Trigonal BaHfPBi from first principles

BaHfPBi was built from BaHfSbBi (R3m; itself made from YBi by substitution) by replacing Sb by P.

Method
PBE: plane-wave DFT (VASP), gave the structure
PET-MAD-S 1.6: machine-learned potential, relaxed for itself

Computing times, on virtual CPUs of a shared server
Method | k-points | One run
PBE (VASP) | 10×10×10 | 2.8 min on 1 CPU
SCAN (VASP) | 10×10×10 | 5.7 min on 2 CPUs
PET-MAD-S 1.6 | n/a | under 1 s on 1 CPU
One run is the wall time to compute the 4-atom cell from scratch, at fixed geometry with those k-points, plus any analysis of its bands, orbitals and charges, which differs between methods.

The density of states is a broadened average over interpolated bands, and can be 20% or more from the value at the Fermi level itself. The formation energy's elemental references include orthorhombic P. The Fermi velocity is from interpolated bands, which at times puts it 10 to 20% too low.

Structure
data_BaHfPBi
_symmetry_space_group_name_H-M 'R3m'
_symmetry_Int_Tables_number 160
_cell_length_a 4.109
_cell_length_b 4.109
_cell_length_c 23.778
_cell_angle_alpha 90
_cell_angle_beta 90
_cell_angle_gamma 120
loop_
_atom_site_label
_atom_site_fract_x
_atom_site_fract_y
_atom_site_fract_z
P1 0 0 0.9818
Ba1 0 0 0.739
Hf1 0 0 0.263
Bi1 0 0 0.5163

Properties
Formation energy (eV/atom): PBE gives −0.781, PET-MAD-S 1.6 gives −0.995
Volume per atom (Å³): PBE gives 28.98, PET-MAD-S 1.6 gives 28.72
Bulk modulus (GPa): PET-MAD-S 1.6 gives 56
Density of states at E_F (states/eV per atom): PBE gives 0.43
Mean Fermi velocity (10⁵ m/s): PBE gives 4.9

It has no band gap in PBE, and the states at the Fermi level are mainly Hf d and Bi p.

Stability
At 0 K, PET-MAD-S 1.6 finds no imaginary vibration in a supercell of 16 atoms.